InTlAlAs3 (Cm)

InTlAlAs3 was built from InGaAlSb3 (Cm; itself made from GaSb by substitution) by replacing Sb by As, then replacing Ga by Tl.

Our DFT code relaxed the cell in r2SCAN, with our DFT code's soft PAW datasets, plane waves to 500 eV, Gaussian smearing of 0.1 eV. That geometry also served for revTPSS (VASP). A copy was also relaxed with PBEsol (Quantum ESPRESSO) and the machine-learned potential PET-OMat-S.

Computing times, on virtual CPUs of a shared Intel Xeon (Granite Rapids) server
Method | k-points | One run
r2SCAN (our DFT code) | 10×10×8 | 2.9 min on 4 CPUs
r2SCAN (GPAW) | 10×10×8 | not given
PBEsol (Quantum ESPRESSO) | 10×10×8 | not given
revTPSS (VASP) | 10×10×8 | not given
PET-OMat-S | n/a | under 1 s on 1 CPU
One run is the wall time to compute the 6-atom cell from scratch, at fixed geometry with those k-points, plus any analysis of its bands, orbitals and charges, which differs between methods.

Spin-orbit coupling is left out of the properties listed below, though the crystal holds Tl.

Method | Band gap (eV) | Formation energy (eV/atom) | Volume per atom (Å³) | Bulk modulus (GPa)
r2SCAN | 0.14 | −0.312 | 27.05 | n/a
PBEsol | 0.00 | −0.149 | 26.88 | n/a
PET-OMat-S | n/a | −0.186 | 28.10 | 50
revTPSS | 0.00 | n/a | n/a | n/a

The r2SCAN gap is so narrow that the bands may be crossed or inverted.

At 0 K, PET-OMat-S finds no imaginary vibration in a supercell of 48 atoms.

The crystal is monoclinic (Cm). Its primitive cell in extended XYZ format, in Å:
6
Lattice="4.4722 2.1199 5.4336 4.4722 -2.1199 5.4336 2.5665 0 -5.4426" pbc="T T T"
Al 7.681 0 3.618
Tl 0.036 0 0.009
In 3.798 0 1.792
As 6.424 0 1.513
As 7.524 0 8.596
As 2.673 0 -0.606

Al has 4 As at 2.45 to 2.50 Å; Tl has 4 As at 2.68 to 2.71 Å; In has 4 As at 2.63 to 2.65 Å.